Relaxed structures: KN3

In KN3, a fraction x of the K atoms was replaced by Rb. Every composition used one cell of 8 atoms with 2 of these sites, and the atoms and the lattice relaxed.

KN3 (I4/mcm), relaxed in HSE06 (VASP):
{"group": "I4/mcm", "cell": {"a": 6.156, "c": 7.175}, "sites": [["K", "4a", 0, 0, 0.25], ["N", "4d", 0, 0.5, 0], ["N", "8h", 0.1349, 0.3651, 0]]}

KN3 (I4/mcm), relaxed in r2SCAN (VASP):
{"group": "I4/mcm", "cell": {"a": 6.097, "c": 6.99}, "sites": [["K", "4a", 0, 0, 0.25], ["N", "4d", 0, 0.5, 0], ["N", "8h", 0.1371, 0.3629, 0]]}

KN3 (I4/mcm), relaxed in WC (GPAW):
{"group": "I4/mcm", "cell": {"a": 6.071, "c": 7.079}, "sites": [["K", "4a", 0, 0, 0.25], ["N", "4d", 0, 0.5, 0], ["N", "8h", 0.1375, 0.3625, 0]]}

KN3 (I4/mcm), relaxed in HSEsol (VASP):
{"group": "I4/mcm", "cell": {"a": 6.051, "c": 7.017}, "sites": [["K", "4a", 0, 0, 0.25], ["N", "4d", 0, 0.5, 0], ["N", "8h", 0.1369, 0.3631, 0]]}

RbKN6 (I422), relaxed in r2SCAN (VASP):
{"group": "I422", "cell": {"a": 6.214, "c": 7.244}, "sites": [["K", "2b", 0, 0, 0.5], ["N", "4d", 0, 0.5, 0.25], ["N", "8j", 0.1345, 0.3655, 0.75], ["Rb", "2a", 0, 0, 0]]}

RbKN6 (I422), relaxed in WC (GPAW):
{"group": "I422", "cell": {"a": 6.186, "c": 7.314}, "sites": [["K", "2b", 0, 0, 0.5], ["N", "4d", 0, 0.5, 0.25], ["N", "8j", 0.135, 0.365, 0.75], ["Rb", "2a", 0, 0, 0]]}

RbKN6 (I422), relaxed in HSEsol (VASP):
{"group": "I422", "cell": {"a": 6.161, "c": 7.252}, "sites": [["K", "2b", 0, 0, 0.5], ["N", "4d", 0, 0.5, 0.25], ["N", "8j", 0.1345, 0.3655, 0.75], ["Rb", "2a", 0, 0, 0]]}

RbKN6 (I422), relaxed in LDA (SIESTA):
{"group": "I422", "cell": {"a": 5.99, "c": 7.007}, "sites": [["K", "2b", 0, 0, 0.5], ["N", "4d", 0, 0.5, 0.25], ["N", "8j", 0.142, 0.358, 0.75], ["Rb", "2a", 0, 0, 0]]}

RbN3 (I4/mcm), relaxed in HSEsol (VASP):
{"group": "I4/mcm", "cell": {"a": 6.254, "c": 7.441}, "sites": [["N", "4d", 0, 0.5, 0], ["N", "8h", 0.1326, 0.3674, 0], ["Rb", "4a", 0, 0, 0.25]]}
